Relaxed structures: HfTiO4

A uniaxial stress strained HfTiO4 along [001]. Positive strain is tensile. Indices refer to the conventional cell of the ordered crystal (Pc). The atoms and the rest of the lattice relaxed, so that the only stress is the imposed one.

HfTiO4 (Pc), relaxed in r2SCAN (VASP):
{"group": "Pc", "cell": {"a": 4.836, "b": 5.322, "c": 4.995, "beta": 94.78}, "sites": [["Hf", "2a", 0.7275, 0.221, 0.2775], ["O", "2a", 0.0453, 0.39, 0.1008], ["O", "2a", 0.503, 0.0787, 0.9436], ["O", "2a", 0.5092, 0.4379, 0.5375], ["O", "2a", 0.9713, 0.1114, 0.6242], ["Ti", "2a", 0.2437, 0.3122, 0.7903]]}

HfTiO4 (Pc), -1.5% uniaxial strain along [001], relaxed in r2SCAN (VASP):
{"group": "Pc", "cell": {"a": 4.86, "b": 5.339, "c": 4.92, "beta": 94.57}, "sites": [["Hf", "2a", 0.7277, 0.2223, 0.2768], ["O", "2a", 0.0461, 0.3911, 0.1017], ["O", "2a", 0.5018, 0.0778, 0.9439], ["O", "2a", 0.5099, 0.439, 0.5377], ["O", "2a", 0.9706, 0.1109, 0.6244], ["Ti", "2a", 0.2439, 0.3102, 0.7894]]}

HfTiO4 (Pc), -1.5% uniaxial strain along [001], relaxed in PBEsol (VASP):
{"group": "Pc", "cell": {"a": 4.861, "b": 5.291, "c": 4.902, "beta": 94.86}, "sites": [["Hf", "2a", 0.7271, 0.2251, 0.2751], ["O", "2a", 0.0472, 0.3922, 0.0981], ["O", "2a", 0.4998, 0.0736, 0.9435], ["O", "2a", 0.5134, 0.4428, 0.5436], ["O", "2a", 0.9687, 0.1088, 0.6254], ["Ti", "2a", 0.2438, 0.3084, 0.7883]]}

HfTiO4 (Pc), -0.75% uniaxial strain along [001], relaxed in r2SCAN (VASP):
{"group": "Pc", "cell": {"a": 4.848, "b": 5.33, "c": 4.958, "beta": 94.69}, "sites": [["Hf", "2a", 0.7276, 0.2217, 0.2772], ["O", "2a", 0.0457, 0.3906, 0.1011], ["O", "2a", 0.5024, 0.0782, 0.9438], ["O", "2a", 0.5096, 0.4386, 0.5377], ["O", "2a", 0.971, 0.1111, 0.6243], ["Ti", "2a", 0.2438, 0.3112, 0.7899]]}

HfTiO4 (Pc), -0.75% uniaxial strain along [001], relaxed in PBEsol (VASP):
{"group": "Pc", "cell": {"a": 4.851, "b": 5.279, "c": 4.939, "beta": 95.02}, "sites": [["Hf", "2a", 0.7272, 0.225, 0.2756], ["O", "2a", 0.0462, 0.3922, 0.0967], ["O", "2a", 0.5005, 0.0738, 0.9435], ["O", "2a", 0.5132, 0.4425, 0.5441], ["O", "2a", 0.9693, 0.1085, 0.6253], ["Ti", "2a", 0.2437, 0.3091, 0.7889]]}

HfTiO4 (Pc), +0.75% uniaxial strain along [001], relaxed in r2SCAN (VASP):
{"group": "Pc", "cell": {"a": 4.824, "b": 5.316, "c": 5.033, "beta": 94.86}, "sites": [["Hf", "2a", 0.7273, 0.2202, 0.2778], ["O", "2a", 0.0451, 0.3892, 0.1008], ["O", "2a", 0.5036, 0.0793, 0.9433], ["O", "2a", 0.5089, 0.4372, 0.5371], ["O", "2a", 0.9715, 0.1118, 0.6243], ["Ti", "2a", 0.2436, 0.3133, 0.7908]]}

HfTiO4 (Pc), +0.75% uniaxial strain along [001], relaxed in PBEsol (VASP):
{"group": "Pc", "cell": {"a": 4.83, "b": 5.258, "c": 5.014, "beta": 95.32}, "sites": [["Hf", "2a", 0.7273, 0.2244, 0.2764], ["O", "2a", 0.0445, 0.3921, 0.0944], ["O", "2a", 0.5018, 0.0744, 0.9433], ["O", "2a", 0.5127, 0.4416, 0.5446], ["O", "2a", 0.9702, 0.1082, 0.6253], ["Ti", "2a", 0.2435, 0.3108, 0.79]]}

HfTiO4 (Pc), +1.5% uniaxial strain along [001], relaxed in r2SCAN (VASP):
{"group": "Pc", "cell": {"a": 4.811, "b": 5.312, "c": 5.07, "beta": 94.93}, "sites": [["Hf", "2a", 0.7272, 0.2192, 0.278], ["O", "2a", 0.045, 0.3883, 0.101], ["O", "2a", 0.5042, 0.0802, 0.943], ["O", "2a", 0.5084, 0.4363, 0.5364], ["O", "2a", 0.9718, 0.1124, 0.6244], ["Ti", "2a", 0.2435, 0.3145, 0.7912]]}

HfTiO4 (Pc), +1.5% uniaxial strain along [001], relaxed in PBEsol (VASP):
{"group": "Pc", "cell": {"a": 4.819, "b": 5.25, "c": 5.051, "beta": 95.43}, "sites": [["Hf", "2a", 0.7271, 0.2238, 0.2765], ["O", "2a", 0.0444, 0.3913, 0.0942], ["O", "2a", 0.5023, 0.0748, 0.9429], ["O", "2a", 0.5126, 0.4412, 0.5447], ["O", "2a", 0.9703, 0.1086, 0.6253], ["Ti", "2a", 0.2433, 0.3118, 0.7904]]}

HfTiO4 (Pc), +1.5% uniaxial strain along [001], other dimensions held, relaxed in r2SCAN (VASP):
{"group": "Pc", "cell": {"a": 4.837, "b": 5.323, "c": 5.07, "beta": 94.85}, "sites": [["Hf", "2a", 0.7276, 0.2187, 0.2784], ["O", "2a", 0.045, 0.3881, 0.1018], ["O", "2a", 0.5053, 0.0814, 0.9429], ["O", "2a", 0.5068, 0.4352, 0.5348], ["O", "2a", 0.9718, 0.1133, 0.6246], ["Ti", "2a", 0.2434, 0.3147, 0.7915]]}

HfTiO4 (Pc), +1.5% uniaxial strain along [001], other dimensions held, relaxed in PBEsol (VASP):
{"group": "Pc", "cell": {"a": 4.841, "b": 5.269, "c": 5.051, "beta": 95.26}, "sites": [["Hf", "2a", 0.7263, 0.2234, 0.2762], ["O", "2a", 0.0457, 0.3896, 0.0968], ["O", "2a", 0.5032, 0.0761, 0.9421], ["O", "2a", 0.5119, 0.4407, 0.5435], ["O", "2a", 0.9701, 0.1106, 0.6248], ["Ti", "2a", 0.2429, 0.312, 0.7907]]}
